Cubic Mo3Co2C from first principles

The starting structure is that of Mo3Re2C (P4132), with Re replaced by Co.

VASP relaxed the atoms and the lattice in PBE, with PBE PAW potentials (C, Co, Mo_pv), a 520 eV cutoff, Gaussian smearing of 0.1 eV and 4×4×4 k-points along the computed cell's own vectors. The spins are collinear and spin–orbit coupling is left out, so no moment has an orbital part. An atom's moment is the part within a sphere round it, so the atoms' moments needn't add up to the cell's. In a test, such moments on V to Ni lay typically 0.2 to 0.4 μB from measured ordered moments. In a test, a search of spin orders like the one below ended with antiparallel spins for three in four known antiferromagnets, and with parallel ones for seven in eight ferromagnets.

Computing times, on virtual CPUs of a shared server
Method | k-points | Work | Runs | Total CPU time
PBE (VASP) | 4×4×4 | 1 cell of 24 atoms, relaxed | 4 | 6.5 h
A total includes any relaxation, mostly from another method's geometry, and further runs for band edges, spin states, other properties or references, whose cells and meshes can differ.

The PBE formation energy is against the pure elements, each relaxed by the same method, and has no fitted corrections. In a test on known compounds, such values lay typically 0.05 eV per atom from measured enthalpies, and over 0.18 in one case of ten. It doesn't show whether the crystal is stable against other compounds.

The crystal is cubic (P4132). Its 24-atom cell in extended XYZ format, in Å:
24
Lattice="6.6871 0 0 0 6.6871 0 0 0 6.6871" pbc="T T T"
C 5.851 0.836 4.179
C 4.179 5.851 0.836
C 0.836 4.179 5.851
C 2.508 2.508 2.508
Co 1.194 5.493 2.149
Co 2.149 1.194 5.493
Co 5.493 2.149 1.194
Co 4.538 4.538 4.538
Co 3.821 2.866 6.21
Co 2.866 6.21 3.821
Co 6.21 3.821 2.866
Co 0.477 0.477 0.477
Mo 5.338 6.364 2.508
Mo 4.693 0.323 5.851
Mo 1.349 3.021 0.836
Mo 1.994 3.666 4.179
Mo 6.364 2.508 5.338
Mo 0.323 5.851 4.693
Mo 3.021 0.836 1.349
Mo 3.666 4.179 1.994
Mo 2.508 5.338 6.364
Mo 5.851 4.693 0.323
Mo 0.836 1.349 3.021
Mo 4.179 1.994 3.666

Spin moments in μB, in the same order of atoms:
PBE: 0.00 0.00 0.00 0.00 1.14 1.14 1.14 1.14 1.14 1.14 1.14 1.14 −0.03 −0.03 −0.03 −0.03 −0.03 −0.03 −0.03 −0.03 −0.03 −0.03 −0.03 −0.03

Property | Method and value
Net spin moment of the 24-atom cell | PBE gives 8.70 μB
Formation energy | PBE gives −0.003 eV/atom
Volume | PBE gives 12.46 Å³ per atom

In PBE the state given has parallel spins, and no gap or one of under 0.1 eV. Its spins started with sizes of 2.5 μB on Co. The crystal was first relaxed from a start with parallel spins, and two other patterns of signs were then tried at that geometry. The first state is the one given. The nearest other had no atom with a moment of 0.1 μB or more, with a net moment of 0.00 μB for this cell, and lay 65 meV per atom of Co above it. An order that wasn't tried may lie lower. The relaxation kept the symmetry of the atoms and their starting spins. Any distortions of under 0.02 Å were then averaged out.